Relaxed structures: WMo

One point defect at a time was put into WMo: W vacancy (site 1 of 2); H interstitial. The perfect cell has 32 atoms. Its lattice was held, and the atoms relaxed.

WMo (P4/nmm), relaxed in r2SCAN:
{"group": "P4/nmm", "origin": 2, "cell": {"a": 4.469, "c": 6.318}, "sites": [["Mo", "2b", 0.25, 0.75, 0.5], ["Mo", "2c", 0.25, 0.25, 0.7498], ["W", "2a", 0.25, 0.75, 0], ["W", "2c", 0.25, 0.25, 0.2512]]}

WMo (P4/nmm), relaxed in PBEsol:
{"group": "P4/nmm", "origin": 2, "cell": {"a": 4.445, "c": 6.282}, "sites": [["Mo", "2b", 0.25, 0.75, 0.5], ["Mo", "2c", 0.25, 0.25, 0.7498], ["W", "2a", 0.25, 0.75, 0], ["W", "2c", 0.25, 0.25, 0.2514]]}

A neutral W vacancy (site 1 of 2) in WMo (P4/nmm), 32-atom cell, relaxed in r2SCAN:
{"group": "I-4m2", "cell": {"a": 8.939, "c": 12.636}, "sites": [["Mo", "2c", 0, 0.5, 0.25], ["Mo", "2d", 0, 0.5, 0.75], ["Mo", "4e", 0, 0, 0.2479], ["Mo", "8h", 0.2498, 0.2502, 0.75], ["Mo", "8i", 0, 0.2477, 0.1239], ["Mo", "8i", 0, 0.2495, 0.6249], ["W", "2b", 0, 0, 0.5], ["W", "4f", 0, 0.5, 0.5002], ["W", "8g", 0.2479, 0.2479, 0], ["W", "8i", 0, 0.2485, 0.8754], ["W", "8i", 0, 0.2496, 0.3747]]}

A neutral W vacancy (site 1 of 2) in WMo (P4/nmm), 32-atom cell, relaxed in PBEsol:
{"group": "I-4m2", "cell": {"a": 8.89, "c": 12.563}, "sites": [["Mo", "2c", 0, 0.5, 0.25], ["Mo", "2d", 0, 0.5, 0.75], ["Mo", "4e", 0, 0, 0.2479], ["Mo", "8h", 0.2498, 0.2502, 0.75], ["Mo", "8i", 0, 0.2476, 0.124], ["Mo", "8i", 0, 0.2493, 0.6249], ["W", "2b", 0, 0, 0.5], ["W", "4f", 0, 0.5, 0.5002], ["W", "8g", 0.2479, 0.2479, 0], ["W", "8i", 0, 0.2483, 0.8753], ["W", "8i", 0, 0.2495, 0.3747]]}

A neutral H interstitial in WMo (P4/nmm), 32-atom cell, relaxed in r2SCAN:
33
Lattice="4.4694 4.4694 6.3182 -4.4694 4.4694 -6.3182 -4.4694 4.4694 6.3182" pbc="T T T"
Mo -4.433 4.436 -3.135
Mo -2.204 4.435 -1.553
W -4.433 6.671 -1.561
W -2.201 2.202 0.019
W -4.428 4.434 0.03
W -6.666 6.674 0.032
W -2.21 6.673 0.03
W -8.908 8.914 0.03
W -4.436 8.905 0.019
Mo 0.043 2.203 1.6
W -2.197 4.443 1.605
Mo -4.437 6.661 1.6
Mo 0.033 6.671 1.611
W -6.678 8.901 1.605
W -2.198 8.902 1.605
Mo -2.159 2.243 3.153
Mo -4.436 4.438 3.183
Mo 0.038 4.44 3.181
Mo -2.201 6.668 3.183
Mo -4.478 8.863 3.153
Mo -6.673 11.14 3.183
H -3.318 10.022 3.943
Mo -2.201 4.439 4.765
Mo 2.266 4.438 4.766
W -4.437 6.668 4.757
W 0.038 6.666 4.759
Mo -2.161 8.865 4.796
W -4.471 11.175 4.786
W -2.199 6.662 6.348
W -4.439 8.901 6.35
Mo 0.028 6.676 7.914
W -2.201 8.905 7.936
Mo -2.206 11.136 9.499

A neutral H interstitial in WMo (P4/nmm), 32-atom cell, relaxed in PBEsol:
33
Lattice="4.4449 4.4449 6.2815 -4.4449 4.4449 -6.2815 -4.4449 4.4449 6.2815" pbc="T T T"
Mo -4.409 4.412 -3.117
W -4.408 6.634 -1.553
Mo -2.193 4.411 -1.544
W -2.189 2.19 0.02
W -4.402 4.41 0.032
W -6.63 6.637 0.03
W -2.199 6.637 0.032
W -8.859 8.866 0.031
W -4.412 8.856 0.02
Mo 0.044 2.19 1.59
W -2.185 4.421 1.596
Mo -4.413 6.623 1.59
Mo 0.033 6.635 1.601
W -6.643 8.853 1.596
W -2.186 8.854 1.599
Mo -2.144 2.234 3.133
Mo -4.457 8.812 3.133
Mo -4.411 4.414 3.164
Mo 0.037 4.416 3.162
Mo -2.189 6.631 3.164
Mo -6.637 11.079 3.164
H -3.295 9.962 3.916
Mo -2.189 4.415 4.738
Mo 2.254 4.414 4.739
W -4.412 6.631 4.729
W 0.037 6.63 4.731
Mo -2.146 8.813 4.77
W -4.448 11.115 4.758
W -2.188 6.625 6.313
W -4.415 8.853 6.312
Mo 0.029 6.639 7.869
W -2.189 8.856 7.89
Mo -2.193 11.075 9.443
